Relaxed structures: VCo3

In VCo3, one Co atom in 24 was replaced by Al, Ge or Pd. All runs used one cell of 32 atoms, in which the atoms and the lattice relaxed.

Al substituting for Co in VCo3 (Pm-3m), 1 in 24, relaxed in r2SCAN:
{"group": "P4/mmm", "cell": {"a": 7.019, "c": 6.901}, "sites": [["Al", "1a", 0, 0, 0], ["Co", "1b", 0, 0, 0.5], ["Co", "1c", 0.5, 0.5, 0], ["Co", "1d", 0.5, 0.5, 0.5], ["Co", "2e", 0, 0.5, 0.5], ["Co", "2f", 0, 0.5, 0], ["Co", "8s", 0, 0.2532, 0.2508], ["Co", "8t", 0.2505, 0.5, 0.2514], ["V", "4j", 0.26, 0.26, 0], ["V", "4k", 0.2486, 0.2486, 0.5]]}

Al substituting for Co in VCo3 (Pm-3m), 1 in 24, relaxed in PBEsol:
{"group": "P4/mmm", "cell": {"a": 6.996, "c": 6.887}, "sites": [["Al", "1a", 0, 0, 0], ["Co", "1b", 0, 0, 0.5], ["Co", "1c", 0.5, 0.5, 0], ["Co", "1d", 0.5, 0.5, 0.5], ["Co", "2e", 0, 0.5, 0.5], ["Co", "2f", 0, 0.5, 0], ["Co", "8s", 0, 0.2532, 0.2507], ["Co", "8t", 0.2504, 0.5, 0.2513], ["V", "4j", 0.2602, 0.2602, 0], ["V", "4k", 0.2485, 0.2485, 0.5]]}

Al substituting for Co in VCo3 (Pm-3m), 1 in 24, relaxed in HSE06:
{"group": "P4/mmm", "cell": {"a": 6.985, "c": 6.861}, "sites": [["Al", "1a", 0, 0, 0], ["Co", "1b", 0, 0, 0.5], ["Co", "1c", 0.5, 0.5, 0], ["Co", "1d", 0.5, 0.5, 0.5], ["Co", "2e", 0, 0.5, 0.5], ["Co", "2f", 0, 0.5, 0], ["Co", "8s", 0, 0.253, 0.2507], ["Co", "8t", 0.2507, 0.5, 0.2517], ["V", "4j", 0.2609, 0.2609, 0], ["V", "4k", 0.2485, 0.2485, 0.5]]}

Ge substituting for Co in VCo3 (Pm-3m), 1 in 24, relaxed in r2SCAN:
{"group": "P4/mmm", "cell": {"a": 7.014, "c": 6.909}, "sites": [["Co", "1b", 0, 0, 0.5], ["Co", "1c", 0.5, 0.5, 0], ["Co", "1d", 0.5, 0.5, 0.5], ["Co", "2e", 0, 0.5, 0.5], ["Co", "2f", 0, 0.5, 0], ["Co", "8s", 0, 0.2531, 0.2507], ["Co", "8t", 0.2504, 0.5, 0.251], ["Ge", "1a", 0, 0, 0], ["V", "4j", 0.2599, 0.2599, 0], ["V", "4k", 0.249, 0.249, 0.5]]}

Ge substituting for Co in VCo3 (Pm-3m), 1 in 24, relaxed in PBEsol:
{"group": "P4/mmm", "cell": {"a": 6.992, "c": 6.891}, "sites": [["Co", "1b", 0, 0, 0.5], ["Co", "1c", 0.5, 0.5, 0], ["Co", "1d", 0.5, 0.5, 0.5], ["Co", "2e", 0, 0.5, 0.5], ["Co", "2f", 0, 0.5, 0], ["Co", "8s", 0, 0.2531, 0.2505], ["Co", "8t", 0.2504, 0.5, 0.2508], ["Ge", "1a", 0, 0, 0], ["V", "4j", 0.26, 0.26, 0], ["V", "4k", 0.2489, 0.2489, 0.5]]}

Ge substituting for Co in VCo3 (Pm-3m), 1 in 24, relaxed in HSE06:
{"group": "P4/mmm", "cell": {"a": 6.978, "c": 6.87}, "sites": [["Co", "1b", 0, 0, 0.5], ["Co", "1c", 0.5, 0.5, 0], ["Co", "1d", 0.5, 0.5, 0.5], ["Co", "2e", 0, 0.5, 0.5], ["Co", "2f", 0, 0.5, 0], ["Co", "8s", 0, 0.2534, 0.2504], ["Co", "8t", 0.2506, 0.5, 0.2515], ["Ge", "1a", 0, 0, 0], ["V", "4j", 0.2608, 0.2608, 0], ["V", "4k", 0.2483, 0.2483, 0.5]]}

Pd substituting for Co in VCo3 (Pm-3m), 1 in 24, relaxed in r2SCAN:
{"group": "P4/mmm", "cell": {"a": 6.997, "c": 6.971}, "sites": [["Co", "1b", 0, 0, 0.5], ["Co", "1c", 0.5, 0.5, 0], ["Co", "1d", 0.5, 0.5, 0.5], ["Co", "2e", 0, 0.5, 0.5], ["Co", "2f", 0, 0.5, 0], ["Co", "8s", 0, 0.2537, 0.255], ["Co", "8t", 0.2507, 0.5, 0.2503], ["Pd", "1a", 0, 0, 0], ["V", "4j", 0.2577, 0.2577, 0], ["V", "4k", 0.2494, 0.2494, 0.5]]}

Pd substituting for Co in VCo3 (Pm-3m), 1 in 24, relaxed in PBEsol:
{"group": "P4/mmm", "cell": {"a": 6.975, "c": 6.95}, "sites": [["Co", "1b", 0, 0, 0.5], ["Co", "1c", 0.5, 0.5, 0], ["Co", "1d", 0.5, 0.5, 0.5], ["Co", "2e", 0, 0.5, 0.5], ["Co", "2f", 0, 0.5, 0], ["Co", "8s", 0, 0.2538, 0.255], ["Co", "8t", 0.2507, 0.5, 0.2502], ["Pd", "1a", 0, 0, 0], ["V", "4j", 0.2575, 0.2575, 0], ["V", "4k", 0.2493, 0.2493, 0.5]]}

Pd substituting for Co in VCo3 (Pm-3m), 1 in 24, relaxed in HSE06:
{"group": "P4/mmm", "cell": {"a": 6.96, "c": 6.936}, "sites": [["Co", "1b", 0, 0, 0.5], ["Co", "1c", 0.5, 0.5, 0], ["Co", "1d", 0.5, 0.5, 0.5], ["Co", "2e", 0, 0.5, 0.5], ["Co", "2f", 0, 0.5, 0], ["Co", "8s", 0, 0.2534, 0.2552], ["Co", "8t", 0.2509, 0.5, 0.25], ["Pd", "1a", 0, 0, 0], ["V", "4j", 0.258, 0.258, 0], ["V", "4k", 0.2491, 0.2491, 0.5]]}
